Crystal record: CuCd2ScTe4 (Aem2)

This crystal was modelled from CuCd2GaTe4 (I-42m) by replacing Ga by Sc, then rearranging the Sc and Cd atoms into a pattern of space group Aem2.

VASP relaxed the cell in HSE06, with PBE PAW potentials (Sc_sv, Cu, Cd, Te_GW), a 500 eV cutoff, Gaussian smearing of 0.02 eV, 25% exact exchange screened at 0.2 1/Å, and energies, forces and stresses corrected to twice the k-points along each axis by r2SCAN's change. A copy was also relaxed with r2SCAN (VASP).

Computing times, on virtual CPUs of a shared Intel Xeon server
Method | k-points | One run
HSE06 (VASP) | 2×2×2 | 8.6 min on 16 CPUs
r2SCAN (VASP) | 4×4×3 | 4.1 min on 16 CPUs
rSCAN (VASP) | 4×4×3 | 9.2 min on 8 CPUs
MGGAC (VASP) | 4×4×3 | 7.1 min on 6 CPUs
B3PW91 (VASP) | 2×2×2 | 4.3 min on 16 CPUs
One run is the wall time to compute the 16-atom cell from scratch, at fixed geometry with those k-points, plus any analysis of its bands, orbitals and charges, which differs between methods. Semilocal runs correct the energies, forces and stresses of HSE06 (VASP) for a coarse k-mesh, and a single run's time leaves them out.

Spin-orbit coupling is left out of the properties listed below, though the crystal holds Te. The HSE06 k-mesh is coarse, which can put its gap about 0.05 eV off.

The crystal is orthorhombic (Aem2). Its primitive cell in POSCAR format:
CuCd2ScTe4
1.0
-3.2267 -3.2267 -6.4055
-3.2267 -3.2267 6.4055
-6.3957 6.3957 0
Cu Cd Sc Te
2 4 2 8
Direct
0.0003 0.9997 0.0004
0.5003 0.4997 0.4996
0.501 0.499 0.008
0.001 0.999 0.492
0.0048 0.4952 0.25
0.5048 0.9952 0.25
0.4972 0.0028 0.75
0.9972 0.5028 0.75
0.382 0.618 0.2672
0.8772 0.1228 0.7622
0.354 0.1165 0.9973
0.854 0.6165 0.5027
0.3772 0.6228 0.7378
0.882 0.118 0.2328
0.8835 0.646 0.9973
0.3835 0.146 0.5027

At 0 K, the machine-learned potential PET-OMAD-S finds no imaginary vibration at the zone centre. In HSE06 another ordering, of space group C2, lies 7 meV/atom lower.

Band gap (eV): HSE06 gives 1.87, r2SCAN gives 1.24
Formation energy (eV/atom): HSE06 gives −0.698, r2SCAN gives −0.654
Volume per atom (Å³): HSE06 gives 33.05, r2SCAN gives 32.82

In HSE06 the gap is nearly direct in this ordered cell; the valence edge is mainly Te p. The machine-learned potential PET-OMAD-S disagrees on the formation energy, giving −0.460 eV/atom. PBEsol in the program VASP disagrees on the formation energy, giving −0.460 eV/atom.